Relaxed structures: NiAl

In NiAl, one Ni atom in 16 was replaced by Mo or Bi. All runs used one cell of 32 atoms, in which the atoms and the lattice relaxed.

NiAl (Pm-3m), relaxed in TPSS (VASP):
{"group": "Pm-3m", "cell": {"a": 2.87}, "sites": [["Al", "1b", 0.5, 0.5, 0.5], ["Ni", "1a", 0, 0, 0]]}

Mo substituting for Ni in NiAl (Pm-3m), 1 in 16, relaxed in r2SCAN (our DFT code):
{"group": "Fm-3m", "cell": {"a": 11.535}, "sites": [["Al", "32f", 0.1243, 0.1243, 0.3757], ["Al", "32f", 0.128, 0.128, 0.128], ["Mo", "4a", 0, 0, 0], ["Ni", "4b", 0, 0, 0.5], ["Ni", "8c", 0.25, 0.25, 0.25], ["Ni", "24d", 0, 0.25, 0.25], ["Ni", "24e", 0, 0, 0.2508]]}

Mo substituting for Ni in NiAl (Pm-3m), 1 in 16, relaxed in PBEsol (VASP):
{"group": "Fm-3m", "cell": {"a": 11.53}, "sites": [["Al", "32f", 0.1242, 0.1242, 0.3758], ["Al", "32f", 0.128, 0.128, 0.128], ["Mo", "4a", 0, 0, 0], ["Ni", "4b", 0, 0, 0.5], ["Ni", "8c", 0.25, 0.25, 0.25], ["Ni", "24d", 0, 0.25, 0.25], ["Ni", "24e", 0, 0, 0.2501]]}

Mo substituting for Ni in NiAl (Pm-3m), 1 in 16, relaxed in GAM (VASP):
{"group": "Fm-3m", "cell": {"a": 11.631}, "sites": [["Al", "32f", 0.1242, 0.1242, 0.3758], ["Al", "32f", 0.1279, 0.1279, 0.1279], ["Mo", "4a", 0, 0, 0], ["Ni", "4b", 0, 0, 0.5], ["Ni", "8c", 0.25, 0.25, 0.25], ["Ni", "24d", 0, 0.25, 0.25], ["Ni", "24e", 0, 0, 0.2495]]}

Mo substituting for Ni in NiAl (Pm-3m), 1 in 16, relaxed in LDA (our DFT code):
{"group": "Fm-3m", "cell": {"a": 11.411}, "sites": [["Al", "32f", 0.1242, 0.1242, 0.3758], ["Al", "32f", 0.1281, 0.1281, 0.1281], ["Mo", "4a", 0, 0, 0], ["Ni", "4b", 0, 0, 0.5], ["Ni", "8c", 0.25, 0.25, 0.25], ["Ni", "24d", 0, 0.25, 0.25], ["Ni", "24e", 0, 0, 0.2505]]}

Mo substituting for Ni in NiAl (Pm-3m), 1 in 16, relaxed in HSE06 (our DFT code):
{"group": "Fm-3m", "cell": {"a": 11.541}, "sites": [["Al", "32f", 0.1241, 0.1241, 0.3759], ["Al", "32f", 0.1278, 0.1278, 0.1278], ["Mo", "4a", 0, 0, 0], ["Ni", "4b", 0, 0, 0.5], ["Ni", "8c", 0.25, 0.25, 0.25], ["Ni", "24d", 0, 0.25, 0.25], ["Ni", "24e", 0, 0, 0.2506]]}

Bi substituting for Ni in NiAl (Pm-3m), 1 in 16, relaxed in r2SCAN (our DFT code):
{"group": "Fm-3m", "cell": {"a": 11.665}, "sites": [["Al", "32f", 0.1231, 0.1231, 0.3769], ["Al", "32f", 0.1354, 0.1354, 0.1354], ["Bi", "4a", 0, 0, 0], ["Ni", "4b", 0, 0, 0.5], ["Ni", "8c", 0.25, 0.25, 0.25], ["Ni", "24d", 0, 0.25, 0.25], ["Ni", "24e", 0, 0, 0.2514]]}

Bi substituting for Ni in NiAl (Pm-3m), 1 in 16, relaxed in PBEsol (VASP):
{"group": "Fm-3m", "cell": {"a": 11.66}, "sites": [["Al", "32f", 0.123, 0.123, 0.377], ["Al", "32f", 0.1354, 0.1354, 0.1354], ["Bi", "4a", 0, 0, 0], ["Ni", "4b", 0, 0, 0.5], ["Ni", "8c", 0.25, 0.25, 0.25], ["Ni", "24d", 0, 0.25, 0.25], ["Ni", "24e", 0, 0, 0.251]]}

Bi substituting for Ni in NiAl (Pm-3m), 1 in 16, relaxed in GAM (VASP):
{"group": "Fm-3m", "cell": {"a": 11.763}, "sites": [["Al", "32f", 0.1235, 0.1235, 0.3765], ["Al", "32f", 0.1351, 0.1351, 0.1351], ["Bi", "4a", 0, 0, 0], ["Ni", "4b", 0, 0, 0.5], ["Ni", "8c", 0.25, 0.25, 0.25], ["Ni", "24d", 0, 0.25, 0.25], ["Ni", "24e", 0, 0, 0.2497]]}

Bi substituting for Ni in NiAl (Pm-3m), 1 in 16, relaxed in LDA (our DFT code):
{"group": "Fm-3m", "cell": {"a": 11.539}, "sites": [["Al", "32f", 0.123, 0.123, 0.377], ["Al", "32f", 0.1355, 0.1355, 0.1355], ["Bi", "4a", 0, 0, 0], ["Ni", "4b", 0, 0, 0.5], ["Ni", "8c", 0.25, 0.25, 0.25], ["Ni", "24d", 0, 0.25, 0.25], ["Ni", "24e", 0, 0, 0.2513]]}

Bi substituting for Ni in NiAl (Pm-3m), 1 in 16, relaxed in TPSS (VASP):
{"group": "Fm-3m", "cell": {"a": 11.699}, "sites": [["Al", "32f", 0.123, 0.123, 0.377], ["Al", "32f", 0.1356, 0.1356, 0.1356], ["Bi", "4a", 0, 0, 0], ["Ni", "4b", 0, 0, 0.5], ["Ni", "8c", 0.25, 0.25, 0.25], ["Ni", "24d", 0, 0.25, 0.25], ["Ni", "24e", 0, 0, 0.2509]]}

Bi substituting for Ni in NiAl (Pm-3m), 1 in 16, relaxed in HSE06 (our DFT code):
{"group": "Fm-3m", "cell": {"a": 11.673}, "sites": [["Al", "32f", 0.1227, 0.1227, 0.3773], ["Al", "32f", 0.1357, 0.1357, 0.1357], ["Bi", "4a", 0, 0, 0], ["Ni", "4b", 0, 0, 0.5], ["Ni", "8c", 0.25, 0.25, 0.25], ["Ni", "24d", 0, 0.25, 0.25], ["Ni", "24e", 0, 0, 0.251]]}
